Relaxed structures: TiNbRu4Al2

Films of TiNbRu4Al2 with (10-10) faces were cut to different thicknesses. Each has the bulk's composition, and bare surfaces. Indices refer to the conventional cell of the ordered crystal (R-3m). On the cubic axes of the simpler crystal in which Ti and Nb aren't told apart, (10-10) is of the type {211}. The in-plane lattice was held at the bulk's, and all atoms relaxed.

The (10-10) surface of TiNbRu4Al2 (R-3m), 3.8 Å film, relaxed in PBE:
24
Lattice="21.2501 0 0 0 4.3415 0 0 0 15.5066" pbc="T T F"
Al 1.856 2.171 6.445
Al 12.438 2.171 6.491
Nb 7.085 2.171 6.642
Ru 15.044 2.171 6.623
Ti 17.667 2.171 6.592
Ru 4.454 2.171 6.676
Ru 20.584 2.171 6.659
Ru 9.928 2.171 6.798
Ru 6.169 0 7.723
Ru 16.8 0 7.736
Al 19.474 0 7.66
Ru 0.914 0 7.783
Ti 3.542 0 7.753
Al 8.859 0 7.847
Ru 11.533 0 7.77
Nb 14.167 0 7.753
Ru 18.406 2.171 8.709
Ru 2.63 2.171 8.83
Ru 7.749 2.171 8.847
Nb -0.001 2.171 8.865
Ti 10.666 2.171 8.915
Ru 13.289 2.171 8.884
Al 15.896 2.171 9.015
Al 5.227 2.171 9.062

The (10-10) surface of TiNbRu4Al2 (R-3m), 5.0 Å film, relaxed in PBE:
32
Lattice="21.2501 0 0 0 4.3415 0 0 0 16.7599" pbc="T T F"
Al 12.47 2.171 6.539
Nb 7.182 2.171 6.628
Ru 9.853 2.171 6.617
Ru 15.137 2.171 6.636
Al 1.934 2.171 6.661
Ru 4.641 2.171 6.68
Ti 17.838 2.171 6.716
Ru 20.587 2.171 6.709
Al 8.902 0 7.618
Ru 11.489 0 7.638
Ru 0.961 0 7.734
Ru 6.25 0 7.747
Nb 14.147 0 7.678
Ru 16.92 0 7.749
Al 19.577 0 7.698
Ti 3.537 0 7.841
Ti 10.629 2.171 8.918
Ru 7.916 2.171 9.013
Ru 13.206 2.171 9.026
Ru 18.497 2.171 9.01
Nb 0.019 2.171 9.082
Ru 2.678 2.171 9.122
Al 5.265 2.171 9.142
Al 15.84 2.171 9.062
Ti 17.579 0 10.044
Ru 4.313 0 10.143
Nb 6.985 0 10.131
Ru 9.526 0 10.08
Al 12.233 0 10.099
Ru 14.83 0 10.051
Ru 20.28 0 10.124
Al 1.696 0 10.221

The (10-10) surface of TiNbRu4Al2 (R-3m), 6.3 Å film, relaxed in PBE:
40
Lattice="21.2501 0 0 0 4.3415 0 0 0 18.0132" pbc="T T F"
Al 12.396 2.171 6.464
Al 1.888 2.171 6.556
Ru 15.028 2.171 6.611
Ru 20.516 2.171 6.639
Nb 7.22 2.171 6.683
Ru 9.797 2.171 6.696
Ti 17.862 2.171 6.666
Ru 4.525 2.171 6.76
Nb 14.122 0 7.594
Ru 0.963 0 7.723
Ru 11.515 0 7.701
Ru 16.897 0 7.688
Al 19.551 0 7.693
Ti 3.529 0 7.81
Ru 6.263 0 7.799
Al 8.905 0 7.771
Al 15.942 2.171 8.917
Ru 18.577 2.171 8.945
Nb 0 2.171 9.007
Ru 7.972 2.171 9.032
Ti 10.625 2.171 9.007
Ru 13.278 2.171 8.982
Ru 2.674 2.171 9.069
Al 5.308 2.171 9.096
Al 12.345 0 10.242
Ru 14.988 0 10.214
Ti 17.722 0 10.203
Al 1.699 0 10.32
Ru 4.353 0 10.325
Ru 9.735 0 10.312
Ru 20.287 0 10.29
Nb 7.128 0 10.419
Ti 3.388 2.171 11.347
Ru 11.453 2.171 11.317
Nb 14.03 2.171 11.33
Ru 16.725 2.171 11.253
Ru 0.735 2.171 11.374
Ru 6.222 2.171 11.402
Al 8.854 2.171 11.549
Al 19.363 2.171 11.457
